Crystal record: InB4NAs4 (R3m)

InB4NAs4 was built from InGa4NAs4 (R3m; itself made from GaAs by substitution) by replacing Ga by B.

How was it computed?
The geometry is from r2SCAN (our DFT code, 500 eV cutoff) under symmetry constraints. Single-point runs followed with the hybrid HSE06 (VASP). Values from PBEsol (our DFT code) follow a separate relaxation.

Computing times, on virtual CPUs of a shared AMD EPYC server
Method | k-points | One run
r2SCAN (our DFT code) | 9×9×9 | 2 min on 1 CPU
PBEsol (our DFT code) | 9×9×9 | 69 s on 1 CPU
LAK (VASP) | 9×9×9 | not given
B1WC (VASP) | 5×5×5 | not given
HSE06 (VASP) | 5×5×5 | not given
One run is the wall time to compute the 10-atom cell from scratch, at fixed geometry with those k-points, plus any analysis of its bands, orbitals and charges, which differs between methods.

Where are the atoms?
The crystal is trigonal (R3m). Its primitive cell in POSCAR format:
InB4NAs4
1.0
-1.7071 2.9568 0
1.7071 2.9568 0
1.7071 -0.9856 -14.054
N B As In
1 4 4 1
Direct
0.4768 0.7616 0.7152
0.0081 0.996 0.0121
0.8055 0.5972 0.2083
0.6029 0.1986 0.4043
0.4037 0.7982 0.6055
0.1066 0.9467 0.1599
0.9039 0.5481 0.3558
0.7009 0.1496 0.5513
0.3089 0.3455 0.9634
0.1828 0.4086 0.7742

What does the calculation predict?
Property | Method and value
Band gap (eV) | r2SCAN gives 0.43, HSE06 gives 1.00, PBEsol gives 0.23
Formation energy (eV/atom) | r2SCAN gives −0.130, PBEsol gives −0.059
Volume per atom (Å³) | r2SCAN gives 14.19, PBEsol gives 14.04
Bulk modulus (GPa) | PBEsol gives 132
Harmonic-mean electron mass (m_e) | r2SCAN gives 0.225
Harmonic-mean hole mass (m_e) | r2SCAN gives 0.29

In r2SCAN the gap is direct; the valence edge is mainly As p and B p. mBEEF in the program VASP has no result, as its relaxation didn't settle in 14 steps.

What is known of its stability?
At 0 K, r2SCAN finds no imaginary vibration at the zone centre.